Relaxed structures: Sb2Se3

A uniaxial stress strained Sb2Se3 along [010]. Positive strain is tensile. The atoms and the rest of the lattice relaxed, so that the only stress is the imposed one.

Sb2Se3 (Pnma), -1.5% uniaxial strain along [010], relaxed in PBE+D3(BJ) (VASP):
{"group": "Pnma", "cell": {"a": 11.728, "b": 3.928, "c": 11.389}, "sites": [["Sb", "4c", 0.0207, 0.25, 0.3296], ["Sb", "4c", 0.1512, 0.75, 0.0402], ["Se", "4c", 0.055, 0.25, 0.8666], ["Se", "4c", 0.1301, 0.75, 0.4489], ["Se", "4c", 0.2167, 0.25, 0.1999]]}

Sb2Se3 (Pnma), +1.5% uniaxial strain along [010], relaxed in PBE+D3(BJ) (VASP):
{"group": "Pnma", "cell": {"a": 11.625, "b": 4.047, "c": 11.261}, "sites": [["Sb", "4c", 0.0176, 0.25, 0.3291], ["Sb", "4c", 0.1521, 0.75, 0.0395], ["Se", "4c", 0.0562, 0.25, 0.8672], ["Se", "4c", 0.1279, 0.75, 0.4448], ["Se", "4c", 0.2159, 0.25, 0.1982]]}
